Relaxed structures: In7GaTe3Se5

Hydrostatic pressure was applied to In7GaTe3Se5. The atoms and the lattice relaxed at each pressure.

In7GaTe3Se5 (P3m1), at 1.5 GPa, relaxed in HSE06+D3 (VASP):
{"group": "P3m1", "cell": {"a": 4.052, "c": 33.565}, "sites": [["Ga", "1b", "1/3", "2/3", 0.6681], ["In", "1b", "1/3", "2/3", 0.0795], ["In", "1b", "1/3", "2/3", 0.162], ["In", "1b", "1/3", "2/3", 0.5904], ["In", "1c", "2/3", "1/3", 0.3354], ["In", "1c", "2/3", "1/3", 0.4172], ["In", "1c", "2/3", "1/3", 0.8361], ["In", "1c", "2/3", "1/3", 0.9183], ["Se", "1b", "1/3", "2/3", 0.9546], ["Se", "1c", "2/3", "1/3", 0.0433], ["Se", "1c", "2/3", "1/3", 0.1985], ["Se", "1c", "2/3", "1/3", 0.5541], ["Se", "1c", "2/3", "1/3", 0.6983], ["Te", "1b", "1/3", "2/3", 0.2909], ["Te", "1b", "1/3", "2/3", 0.4616], ["Te", "1b", "1/3", "2/3", 0.7917]]}

In7GaTe3Se5 (P3m1), at 1.5 GPa, relaxed in rev-vdW-DF2 (VASP):
{"group": "P3m1", "cell": {"a": 4.082, "c": 33.363}, "sites": [["Ga", "1b", "1/3", "2/3", 0.6687], ["In", "1b", "1/3", "2/3", 0.0789], ["In", "1b", "1/3", "2/3", 0.1624], ["In", "1b", "1/3", "2/3", 0.5901], ["In", "1c", "2/3", "1/3", 0.335], ["In", "1c", "2/3", "1/3", 0.4178], ["In", "1c", "2/3", "1/3", 0.8355], ["In", "1c", "2/3", "1/3", 0.9186], ["Se", "1b", "1/3", "2/3", 0.9564], ["Se", "1c", "2/3", "1/3", 0.0413], ["Se", "1c", "2/3", "1/3", 0.2003], ["Se", "1c", "2/3", "1/3", 0.5524], ["Se", "1c", "2/3", "1/3", 0.6997], ["Te", "1b", "1/3", "2/3", 0.2893], ["Te", "1b", "1/3", "2/3", 0.4635], ["Te", "1b", "1/3", "2/3", 0.7898]]}

In7GaTe3Se5 (P3m1), at 1.5 GPa, relaxed in r2SCAN+D3(BJ) (VASP):
{"group": "P3m1", "cell": {"a": 4.053, "c": 33.486}, "sites": [["Ga", "1b", "1/3", "2/3", 0.6684], ["In", "1b", "1/3", "2/3", 0.0791], ["In", "1b", "1/3", "2/3", 0.1617], ["In", "1b", "1/3", "2/3", 0.5907], ["In", "1c", "2/3", "1/3", 0.3353], ["In", "1c", "2/3", "1/3", 0.4172], ["In", "1c", "2/3", "1/3", 0.8362], ["In", "1c", "2/3", "1/3", 0.9184], ["Se", "1b", "1/3", "2/3", 0.9552], ["Se", "1c", "2/3", "1/3", 0.0424], ["Se", "1c", "2/3", "1/3", 0.1987], ["Se", "1c", "2/3", "1/3", 0.554], ["Se", "1c", "2/3", "1/3", 0.6986], ["Te", "1b", "1/3", "2/3", 0.2904], ["Te", "1b", "1/3", "2/3", 0.4622], ["Te", "1b", "1/3", "2/3", 0.7913]]}

In7GaTe3Se5 (P3m1), at 3 GPa, relaxed in HSE06+D3 (VASP):
{"group": "P3m1", "cell": {"a": 4.011, "c": 32.967}, "sites": [["Ga", "1b", "1/3", "2/3", 0.6688], ["In", "1b", "1/3", "2/3", 0.079], ["In", "1b", "1/3", "2/3", 0.1624], ["In", "1b", "1/3", "2/3", 0.5902], ["In", "1c", "2/3", "1/3", 0.335], ["In", "1c", "2/3", "1/3", 0.4177], ["In", "1c", "2/3", "1/3", 0.8356], ["In", "1c", "2/3", "1/3", 0.9186], ["Se", "1b", "1/3", "2/3", 0.956], ["Se", "1c", "2/3", "1/3", 0.0417], ["Se", "1c", "2/3", "1/3", 0.1999], ["Se", "1c", "2/3", "1/3", 0.5529], ["Se", "1c", "2/3", "1/3", 0.6997], ["Te", "1b", "1/3", "2/3", 0.2893], ["Te", "1b", "1/3", "2/3", 0.4633], ["Te", "1b", "1/3", "2/3", 0.79]]}

In7GaTe3Se5 (P3m1), at 3 GPa, relaxed in rev-vdW-DF2 (VASP):
{"group": "P3m1", "cell": {"a": 4.027, "c": 32.94}, "sites": [["Ga", "1b", "1/3", "2/3", 0.669], ["In", "1b", "1/3", "2/3", 0.0788], ["In", "1b", "1/3", "2/3", 0.1625], ["In", "1b", "1/3", "2/3", 0.5901], ["In", "1c", "2/3", "1/3", 0.3348], ["In", "1c", "2/3", "1/3", 0.4179], ["In", "1c", "2/3", "1/3", 0.8353], ["In", "1c", "2/3", "1/3", 0.9187], ["Se", "1b", "1/3", "2/3", 0.9575], ["Se", "1c", "2/3", "1/3", 0.0401], ["Se", "1c", "2/3", "1/3", 0.2015], ["Se", "1c", "2/3", "1/3", 0.5513], ["Se", "1c", "2/3", "1/3", 0.7011], ["Te", "1b", "1/3", "2/3", 0.288], ["Te", "1b", "1/3", "2/3", 0.4648], ["Te", "1b", "1/3", "2/3", 0.7885]]}

In7GaTe3Se5 (P3m1), at 3 GPa, relaxed in r2SCAN+D3(BJ) (VASP):
{"group": "P3m1", "cell": {"a": 4.009, "c": 32.986}, "sites": [["Ga", "1b", "1/3", "2/3", 0.6687], ["In", "1b", "1/3", "2/3", 0.0789], ["In", "1b", "1/3", "2/3", 0.162], ["In", "1b", "1/3", "2/3", 0.5905], ["In", "1c", "2/3", "1/3", 0.3351], ["In", "1c", "2/3", "1/3", 0.4176], ["In", "1c", "2/3", "1/3", 0.8359], ["In", "1c", "2/3", "1/3", 0.9187], ["Se", "1b", "1/3", "2/3", 0.9564], ["Se", "1c", "2/3", "1/3", 0.0412], ["Se", "1c", "2/3", "1/3", 0.1999], ["Se", "1c", "2/3", "1/3", 0.5528], ["Se", "1c", "2/3", "1/3", 0.6997], ["Te", "1b", "1/3", "2/3", 0.2892], ["Te", "1b", "1/3", "2/3", 0.4635], ["Te", "1b", "1/3", "2/3", 0.7899]]}

In7GaTe3Se5 (P3m1), at 4.5 GPa, relaxed in HSE06+D3 (VASP):
{"group": "P3m1", "cell": {"a": 3.97, "c": 32.563}, "sites": [["Ga", "1b", "1/3", "2/3", 0.6691], ["In", "1b", "1/3", "2/3", 0.0788], ["In", "1b", "1/3", "2/3", 0.1626], ["In", "1b", "1/3", "2/3", 0.59], ["In", "1c", "2/3", "1/3", 0.3348], ["In", "1c", "2/3", "1/3", 0.4179], ["In", "1c", "2/3", "1/3", 0.8354], ["In", "1c", "2/3", "1/3", 0.9188], ["Se", "1b", "1/3", "2/3", 0.957], ["Se", "1c", "2/3", "1/3", 0.0406], ["Se", "1c", "2/3", "1/3", 0.2009], ["Se", "1c", "2/3", "1/3", 0.5518], ["Se", "1c", "2/3", "1/3", 0.7007], ["Te", "1b", "1/3", "2/3", 0.2882], ["Te", "1b", "1/3", "2/3", 0.4645], ["Te", "1b", "1/3", "2/3", 0.7889]]}

In7GaTe3Se5 (P3m1), at 4.5 GPa, relaxed in rev-vdW-DF2 (VASP):
{"group": "P3m1", "cell": {"a": 3.981, "c": 32.62}, "sites": [["Ga", "1b", "1/3", "2/3", 0.6692], ["In", "1b", "1/3", "2/3", 0.0787], ["In", "1b", "1/3", "2/3", 0.1626], ["In", "1b", "1/3", "2/3", 0.5901], ["In", "1c", "2/3", "1/3", 0.3348], ["In", "1c", "2/3", "1/3", 0.418], ["In", "1c", "2/3", "1/3", 0.8353], ["In", "1c", "2/3", "1/3", 0.9188], ["Se", "1b", "1/3", "2/3", 0.9584], ["Se", "1c", "2/3", "1/3", 0.0392], ["Se", "1c", "2/3", "1/3", 0.2024], ["Se", "1c", "2/3", "1/3", 0.5505], ["Se", "1c", "2/3", "1/3", 0.7019], ["Te", "1b", "1/3", "2/3", 0.287], ["Te", "1b", "1/3", "2/3", 0.4657], ["Te", "1b", "1/3", "2/3", 0.7876]]}

In7GaTe3Se5 (P3m1), at 4.5 GPa, relaxed in r2SCAN+D3(BJ) (VASP):
{"group": "P3m1", "cell": {"a": 3.97, "c": 32.633}, "sites": [["Ga", "1b", "1/3", "2/3", 0.669], ["In", "1b", "1/3", "2/3", 0.0787], ["In", "1b", "1/3", "2/3", 0.1622], ["In", "1b", "1/3", "2/3", 0.5904], ["In", "1c", "2/3", "1/3", 0.335], ["In", "1c", "2/3", "1/3", 0.4177], ["In", "1c", "2/3", "1/3", 0.8357], ["In", "1c", "2/3", "1/3", 0.9188], ["Se", "1b", "1/3", "2/3", 0.9572], ["Se", "1c", "2/3", "1/3", 0.0403], ["Se", "1c", "2/3", "1/3", 0.2008], ["Se", "1c", "2/3", "1/3", 0.552], ["Se", "1c", "2/3", "1/3", 0.7005], ["Te", "1b", "1/3", "2/3", 0.2882], ["Te", "1b", "1/3", "2/3", 0.4645], ["Te", "1b", "1/3", "2/3", 0.7889]]}
